Relaxed structures: LaGaTeSe

In LaGaTeSe, a fraction x of the Se atoms was replaced by S. Every composition used one cell of 8 atoms with 2 of these sites, and the atoms and the lattice relaxed.

LaGaTeSe (Pm), relaxed in r2SCAN (VASP):
{"group": "Pm", "cell": {"a": 6.143, "b": 4.42, "c": 8.105, "beta": 90.45}, "sites": [["Ga", "1a", 0.1139, 0, 0.2987], ["Ga", "1b", 0.6333, 0.5, 0.6871], ["La", "1a", 0.9878, 0, 0.8019], ["La", "1b", 0.5039, 0.5, 0.2183], ["Se", "1a", 0.7425, 0, 0.4284], ["Se", "1b", 0.9961, 0.5, 0.0753], ["Te", "1a", 0.4935, 0, 0.9252], ["Te", "1b", 0.2293, 0.5, 0.5651]]}

LaGaTeSe (Pm), relaxed in PBEsol (VASP):
{"group": "Pm", "cell": {"a": 6.055, "b": 4.35, "c": 7.944, "beta": 90.48}, "sites": [["Ga", "1a", 0.1203, 0, 0.3017], ["Ga", "1b", 0.6426, 0.5, 0.6788], ["La", "1a", 0.9859, 0, 0.8041], ["La", "1b", 0.5014, 0.5, 0.2165], ["Se", "1a", 0.7405, 0, 0.4334], ["Se", "1b", 0.9929, 0.5, 0.0777], ["Te", "1a", 0.4906, 0, 0.9231], ["Te", "1b", 0.2263, 0.5, 0.5647]]}

LaGaTeSe (Pm), relaxed in WC (GPAW):
{"group": "Pm", "cell": {"a": 6.059, "b": 4.352, "c": 7.946, "beta": 90.48}, "sites": [["Ga", "1a", 0.1212, 0, 0.3013], ["Ga", "1b", 0.6427, 0.5, 0.6788], ["La", "1a", 0.9859, 0, 0.804], ["La", "1b", 0.5019, 0.5, 0.2165], ["Se", "1a", 0.7397, 0, 0.4339], ["Se", "1b", 0.9928, 0.5, 0.078], ["Te", "1a", 0.4904, 0, 0.9231], ["Te", "1b", 0.2257, 0.5, 0.5645]]}

LaGaTeSe (Pm), relaxed in BLYP (SIESTA):
{"group": "Pm", "cell": {"a": 6.365, "b": 4.627, "c": 8.403, "beta": 90.57}, "sites": [["Ga", "1a", 0.1134, 0, 0.694], ["Ga", "1b", 0.6301, 0.5, 0.3143], ["La", "1a", 0.9946, 0, 0.1893], ["La", "1b", 0.5237, 0.5, 0.7854], ["Se", "1a", 0.7263, 0, 0.5809], ["Se", "1b", 0.995, 0.5, 0.9369], ["Te", "1a", 0.4953, 0, 0.0678], ["Te", "1b", 0.2218, 0.5, 0.4315]]}

La2Ga2Te2SeS (Pm), relaxed in PBEsol (VASP):
{"group": "Pm", "cell": {"a": 6.045, "b": 4.301, "c": 7.862, "beta": 90.66}, "sites": [["Ga", "1a", 0.1171, 0, 0.2995], ["Ga", "1b", 0.6484, 0.5, 0.672], ["La", "1a", 0.9883, 0, 0.8183], ["La", "1b", 0.4979, 0.5, 0.2136], ["S", "1b", 0.9923, 0.5, 0.0772], ["Se", "1a", 0.7393, 0, 0.4323], ["Te", "1a", 0.4924, 0, 0.9214], ["Te", "1b", 0.2247, 0.5, 0.5658]]}

LaGaTeS (Pm), relaxed in PBEsol (VASP):
{"group": "Pm", "cell": {"a": 6.014, "b": 4.256, "c": 7.818, "beta": 90.2}, "sites": [["Ga", "1a", 0.11, 0, 0.2959], ["Ga", "1b", 0.6423, 0.5, 0.6747], ["La", "1a", 0.9845, 0, 0.8139], ["La", "1b", 0.5183, 0.5, 0.2229], ["S", "1a", 0.7463, 0, 0.4279], ["S", "1b", 0.9886, 0.5, 0.077], ["Te", "1a", 0.4887, 0, 0.923], ["Te", "1b", 0.2217, 0.5, 0.5647]]}
